Relaxed structures: NaCaHgSb

In NaCaHgSb, every Ca atom was replaced by Mg or Ba. Each began in the structure of NaCaHgSb, and the atoms and the lattice relaxed within its symmetry.

NaCaHgSb (F-43m), relaxed in r2SCAN (VASP):
{"group": "F-43m", "cell": {"a": 7.57}, "sites": [["Ca", "4b", 0, 0, 0.5], ["Hg", "4c", 0.25, 0.25, 0.25], ["Na", "4a", 0, 0, 0], ["Sb", "4d", 0.25, 0.25, 0.75]]}

NaCaHgSb (F-43m), relaxed in PBEsol (VASP):
{"group": "F-43m", "cell": {"a": 7.475}, "sites": [["Ca", "4b", 0, 0, 0.5], ["Hg", "4c", 0.25, 0.25, 0.25], ["Na", "4a", 0, 0, 0], ["Sb", "4d", 0.25, 0.25, 0.75]]}

NaCaHgSb (F-43m), relaxed in PBEsol+D3 (GPAW):
{"group": "F-43m", "cell": {"a": 7.429}, "sites": [["Ca", "4b", 0, 0, 0.5], ["Hg", "4c", 0.25, 0.25, 0.25], ["Na", "4a", 0, 0, 0], ["Sb", "4d", 0.25, 0.25, 0.75]]}

NaCaHgSb (F-43m), relaxed in r2SCAN+rVV10 (VASP):
{"group": "F-43m", "cell": {"a": 7.522}, "sites": [["Ca", "4b", 0, 0, 0.5], ["Hg", "4c", 0.25, 0.25, 0.25], ["Na", "4a", 0, 0, 0], ["Sb", "4d", 0.25, 0.25, 0.75]]}

NaMgHgSb (F-43m), relaxed in PBEsol (VASP):
{"group": "F-43m", "cell": {"a": 7.205}, "sites": [["Hg", "4c", 0.25, 0.25, 0.25], ["Mg", "4b", 0, 0, 0.5], ["Na", "4a", 0, 0, 0], ["Sb", "4d", 0.25, 0.25, 0.75]]}

NaMgHgSb (F-43m), relaxed in PBEsol+D3 (GPAW):
{"group": "F-43m", "cell": {"a": 7.15}, "sites": [["Hg", "4c", 0.25, 0.25, 0.25], ["Mg", "4b", 0, 0, 0.5], ["Na", "4a", 0, 0, 0], ["Sb", "4d", 0.25, 0.25, 0.75]]}

NaMgHgSb (F-43m), relaxed in r2SCAN+rVV10 (VASP):
{"group": "F-43m", "cell": {"a": 7.228}, "sites": [["Hg", "4c", 0.25, 0.25, 0.25], ["Mg", "4b", 0, 0, 0.5], ["Na", "4a", 0, 0, 0], ["Sb", "4d", 0.25, 0.25, 0.75]]}

NaBaHgSb (F-43m), relaxed in PBEsol+D3 (GPAW):
{"group": "F-43m", "cell": {"a": 7.883}, "sites": [["Ba", "4b", 0, 0, 0.5], ["Hg", "4c", 0.25, 0.25, 0.25], ["Na", "4a", 0, 0, 0], ["Sb", "4d", 0.25, 0.25, 0.75]]}

NaBaHgSb (F-43m), relaxed in r2SCAN+rVV10 (VASP):
{"group": "F-43m", "cell": {"a": 7.993}, "sites": [["Ba", "4b", 0, 0, 0.5], ["Hg", "4c", 0.25, 0.25, 0.25], ["Na", "4a", 0, 0, 0], ["Sb", "4d", 0.25, 0.25, 0.75]]}

NaBaHgSb (F-43m), held on the lattice of NaCaHgSb, relaxed in r2SCAN (VASP):
{"group": "F-43m", "cell": {"a": 7.57}, "sites": [["Ba", "4b", 0, 0, 0.5], ["Hg", "4c", 0.25, 0.25, 0.25], ["Na", "4a", 0, 0, 0], ["Sb", "4d", 0.25, 0.25, 0.75]]}

NaBaHgSb (F-43m), held on the lattice of NaCaHgSb, relaxed in PBEsol (VASP):
{"group": "F-43m", "cell": {"a": 7.475}, "sites": [["Ba", "4b", 0, 0, 0.5], ["Hg", "4c", 0.25, 0.25, 0.25], ["Na", "4a", 0, 0, 0], ["Sb", "4d", 0.25, 0.25, 0.75]]}

NaBaHgSb (F-43m), held on the lattice of NaCaHgSb, relaxed in PBEsol+D3 (GPAW):
{"group": "F-43m", "cell": {"a": 7.43}, "sites": [["Ba", "4b", 0, 0, 0.5], ["Hg", "4c", 0.25, 0.25, 0.25], ["Na", "4a", 0, 0, 0], ["Sb", "4d", 0.25, 0.25, 0.75]]}

NaBaHgSb (F-43m), held on the lattice of NaCaHgSb, relaxed in r2SCAN+rVV10 (VASP):
{"group": "F-43m", "cell": {"a": 7.522}, "sites": [["Ba", "4b", 0, 0, 0.5], ["Hg", "4c", 0.25, 0.25, 0.25], ["Na", "4a", 0, 0, 0], ["Sb", "4d", 0.25, 0.25, 0.75]]}
